Hexagonal CdSiSe2 from first principles

CdSiSe2 was built from CdSiS2 (P-6m2; itself made from InSe by substitution) by replacing S by Se.

Structure relaxed by rev-vdW-DF2 in the program VASP.

Computing times, on virtual CPUs of a shared server
Method | k-points | One run
rev-vdW-DF2 (VASP) | 11×11×3 | not given
rSCAN (GPAW) | 11×11×3 | 3.4 min on 8 CPUs
One run is the wall time to compute the 8-atom cell from scratch, at fixed geometry with those k-points, plus any analysis of its bands, orbitals and charges, which differs between methods.

The density of states is a broadened average over interpolated bands, and can be 20% or more from the value at the Fermi level itself.

The crystal is hexagonal (P-6m2). Its primitive cell in extended XYZ format, in Å:
8
Lattice="4.3968 0 0 -2.1984 3.8077 0 0 0 12.5713" pbc="T T T"
Si 0 2.538 7.664
Si 0 2.538 4.907
Se 0 0 4.728
Se 0 2.538 10.089
Se 0 2.538 2.482
Se 0 0 7.843
Cd 0 0 1.364
Cd 0 0 11.207

Method | Formation energy (eV/atom) | Volume per atom (Å³) | Density of states at E_F (states/eV per atom)
rev-vdW-DF2 | −0.031 | 26.31 | 0.25

It has no band gap in rev-vdW-DF2.